Relaxed structures: BaPd3Ge

In BaPd3Ge, one Pd atom in 18 (site 2 of 2) was replaced by Ag or Au. All runs used one cell of 30 atoms, in which the atoms and the lattice relaxed.

BaPd3Ge (Imma), relaxed in HISS:
{"group": "Imma", "cell": {"a": 5.868, "b": 9.408, "c": 7.914}, "sites": [["Ba", "4e", 0, 0.25, 0.4519], ["Ge", "4a", 0, 0, 0], ["Pd", "4e", 0, 0.25, 0.8979], ["Pd", "8g", 0.25, 0.0331, 0.75]]}

Ag substituting for Pd (site 2 of 2) in BaPd3Ge (Imma), 1 in 18, relaxed in r2SCAN:
30
Lattice="-0.0249 0 -8.0272 0 9.4488 0 8.7084 4.7244 4.0401" pbc="T T T"
Ge -0.017 0.021 -8.008
Ag 1.431 5.063 -6.016
Pd 4.319 5.051 -5.977
Pd 1.431 9.091 -6.016
Pd 2.891 7.094 -4.845
Ba 5.764 11.824 -4.434
Ge 2.879 9.47 -4.024
Ge 2.965 4.792 -3.908
Ba 5.806 7.099 -3.558
Pd 2.881 2.384 -3.167
Pd 8.679 11.819 -3.147
Pd 1.443 4.383 -2.002
Pd 7.247 4.383 -1.963
Pd 1.443 9.809 -2.002
Pd 4.341 9.807 -2.028
Pd 7.25 9.775 -2.015
Pd 4.37 4.359 -1.933
Pd 0.005 2.384 -0.838
Pd 5.834 11.783 -0.844
Ba 2.913 7.123 -0.489
Ba 8.662 7.014 -0.371
Ge 5.79 9.405 -0.033
Ge 5.804 4.68 0.068
Ba 2.933 2.29 0.406
Ba 8.682 11.847 0.524
Pd 5.761 7.058 0.879
Pd 4.347 9.107 1.998
Pd 7.224 9.083 1.969
Pd 7.254 5.083 2.063
Ge 8.629 9.516 3.943

Ag substituting for Pd (site 2 of 2) in BaPd3Ge (Imma), 1 in 18, relaxed in PBEsol:
30
Lattice="-0.0241 0 -8.0318 0 9.324 0 8.5682 4.662 4.0419" pbc="T T T"
Ge -0.019 0.016 -8.016
Ag 1.408 4.945 -6.02
Pd 4.249 4.937 -5.983
Pd 1.408 9.016 -6.02
Pd 2.847 7 -4.92
Ba 5.675 11.666 -4.41
Ge 2.834 9.34 -4.023
Ge 2.912 4.731 -3.919
Ba 5.709 7.004 -3.587
Pd 2.836 2.351 -3.112
Pd 8.537 11.662 -3.078
Pd 1.42 4.364 -2.004
Pd 7.13 4.372 -1.965
Pd 1.42 9.641 -2.004
Pd 4.276 9.64 -2.029
Pd 7.135 9.599 -2.014
Pd 4.293 4.34 -1.936
Pd 0.004 2.351 -0.895
Pd 5.746 11.631 -0.911
Ba 2.862 7.028 -0.455
Ba 8.52 6.922 -0.338
Ge 5.698 9.284 -0.028
Ge 5.71 4.622 0.063
Ba 2.888 2.26 0.373
Ba 8.546 11.69 0.489
Pd 5.662 6.969 0.946
Pd 4.278 9.034 2
Pd 7.115 9.002 1.971
Pd 7.132 4.978 2.064
Ge 8.496 9.393 3.954

Ag substituting for Pd (site 2 of 2) in BaPd3Ge (Imma), 1 in 18, relaxed in HSE06:
30
Lattice="-0.0275 0 -7.9221 0 9.5043 0 8.8311 4.7522 3.9895" pbc="T T T"
Ge -0.016 0.023 -7.899
Ag 1.449 5.089 -5.937
Pd 4.376 5.091 -5.895
Pd 1.449 9.139 -5.937
Pd 2.925 7.137 -4.728
Ba 5.846 11.9 -4.335
Ge 2.914 9.528 -3.975
Ge 3.015 4.829 -3.841
Ba 5.883 7.148 -3.549
Pd 2.922 2.403 -3.195
Pd 8.804 11.889 -3.156
Pd 1.463 4.394 -1.976
Pd 7.353 9.844 -1.989
Pd 1.463 9.881 -1.976
Pd 4.399 9.875 -2.009
Pd 4.434 4.375 -1.894
Pd 7.35 4.399 -1.928
Pd 0.004 2.403 -0.757
Pd 5.916 11.846 -0.768
Ba 2.954 7.172 -0.461
Ba 8.779 7.045 -0.328
Ge 5.866 9.449 -0.044
Ge 5.891 4.697 0.082
Ba 2.977 2.293 0.366
Ba 8.802 11.924 0.499
Pd 5.84 7.094 0.806
Pd 7.322 9.127 1.932
Pd 7.357 5.123 2.047
Pd 4.406 9.151 1.966
Ge 8.741 9.581 3.879

Au substituting for Pd (site 2 of 2) in BaPd3Ge (Imma), 1 in 18, relaxed in r2SCAN:
30
Lattice="-0.0172 0 -8.0352 0 9.44 0 8.6898 4.72 4.0358" pbc="T T T"
Ge -0.017 0.015 -8.025
Au 1.434 5.029 -6.023
Pd 4.325 5.049 -6
Pd 1.434 9.098 -6.023
Pd 2.887 7.092 -4.864
Ba 5.765 11.808 -4.443
Ge 2.885 9.455 -4.022
Ge 2.934 4.762 -3.947
Ba 5.793 7.088 -3.568
Pd 2.888 2.371 -3.146
Pd 8.671 11.812 -3.147
Pd 1.443 4.381 -2.006
Pd 4.357 4.372 -1.961
Pd 7.236 4.385 -1.978
Pd 1.443 9.785 -2.006
Pd 4.343 9.782 -2.022
Pd 7.232 9.769 -2.011
Pd -0.003 2.371 -0.865
Pd 5.807 11.785 -0.857
Ba 2.904 7.102 -0.468
Ba 8.667 7.033 -0.392
Ge 5.791 4.698 0.039
Ge 5.784 9.418 -0.015
Ba 2.908 2.313 0.417
Ba 8.67 11.822 0.492
Pd 5.768 7.065 0.881
Pd 7.232 5.062 2.046
Pd 4.339 9.105 2.002
Pd 7.218 9.092 1.985
Ge 8.64 9.481 3.972

Au substituting for Pd (site 2 of 2) in BaPd3Ge (Imma), 1 in 18, relaxed in PBEsol:
30
Lattice="-0.0195 0 -8.043 0 9.3147 0 8.5513 4.6574 4.0425" pbc="T T T"
Ge -0.019 0.015 -8.033
Au 1.409 4.926 -6.029
Pd 4.247 4.936 -6.008
Pd 1.409 9.016 -6.029
Pd 2.845 6.998 -4.93
Ba 5.671 11.65 -4.42
Ge 2.888 4.701 -3.951
Ge 2.837 9.329 -4.025
Ba 5.698 6.993 -3.595
Pd 2.841 2.339 -3.089
Pd 8.524 11.655 -3.085
Pd 1.419 4.363 -2.007
Pd 4.28 4.354 -1.957
Pd 7.119 4.372 -1.977
Pd 1.419 9.614 -2.007
Pd 4.274 9.612 -2.024
Pd 7.122 9.594 -2.007
Pd 5.718 11.629 -0.922
Ba 8.527 6.937 -0.358
Ba 2.856 7.009 -0.436
Ge 5.698 4.634 0.041
Ge 5.691 9.291 -0.013
Ba 2.862 2.28 0.386
Ba 8.533 11.667 0.464
Pd 5.671 6.972 0.95
Pd 4.27 9.03 2.005
Pd 7.108 9.011 1.985
Pd 7.115 4.955 2.052
Pd 8.548 6.996 3.117
Ge 8.501 9.358 3.979

Au substituting for Pd (site 2 of 2) in BaPd3Ge (Imma), 1 in 18, relaxed in HSE06:
30
Lattice="-0.0155 0 -7.9293 0 9.4964 0 8.8043 4.7482 3.9805" pbc="T T T"
Ge -0.014 0.015 -7.916
Pd -0.011 7.134 -7.142
Au 1.454 5.072 -5.944
Pd 4.378 5.09 -5.925
Pd 1.454 9.146 -5.944
Pd 2.92 7.134 -4.746
Ba 5.844 11.881 -4.349
Ge 2.923 9.512 -3.973
Ge 2.972 4.791 -3.893
Ba 5.869 7.133 -3.559
Pd 2.927 2.384 -3.169
Pd 1.462 4.394 -1.98
Pd 4.402 9.849 -2
Pd 7.336 9.838 -1.983
Pd 1.462 9.852 -1.98
Pd 4.422 4.392 -1.94
Pd 7.335 4.402 -1.95
Pd 5.886 11.853 -0.786
Ba 2.946 7.149 -0.441
Ba 8.779 7.07 -0.354
Ge 5.868 4.721 0.042
Ge 5.86 9.469 -0.021
Ba 2.95 2.322 0.376
Ba 8.783 11.897 0.462
Pd 5.843 7.105 0.807
Pd 7.327 5.101 2.022
Pd 7.307 9.14 1.961
Pd 4.394 9.151 1.971
Pd 8.802 7.133 3.19
Ge 8.757 9.539 3.914

Au substituting for Pd (site 2 of 2) in BaPd3Ge (Imma), 1 in 18, relaxed in HISS:
30
Lattice="-0.0118 0 -7.8796 0 9.4941 0 8.8303 4.747 3.9516" pbc="T T T"
Ge -0.012 0.015 -7.865
Pd -0.005 7.133 -7.121
Au 1.462 5.072 -5.908
Pd 4.393 5.089 -5.893
Pd 1.462 9.147 -5.908
Pd 2.928 7.133 -4.695
Ba 5.865 11.879 -4.311
Ge 2.935 9.509 -3.95
Ge 2.974 4.785 -3.876
Ba 5.889 7.132 -3.553
Pd 2.937 2.381 -3.174
Pd 1.468 4.394 -1.968
Pd 1.468 9.842 -1.968
Pd 4.417 9.842 -1.989
Pd 7.361 9.836 -1.971
Pd 4.439 4.398 -1.938
Pd 7.359 4.403 -1.941
Pd -0.002 2.381 -0.762
Pd 5.901 11.852 -0.759
Ba 2.958 7.147 -0.432
Ba 8.807 7.069 -0.343
Ge 5.884 4.721 0.037
Ge 5.882 9.468 -0.022
Ba 2.958 2.322 0.359
Ba 8.808 11.894 0.447
Pd 5.865 7.105 0.775
Pd 7.349 5.094 2.004
Pd 7.327 9.145 1.953
Pd 4.407 9.15 1.956
Ge 8.792 9.532 3.892
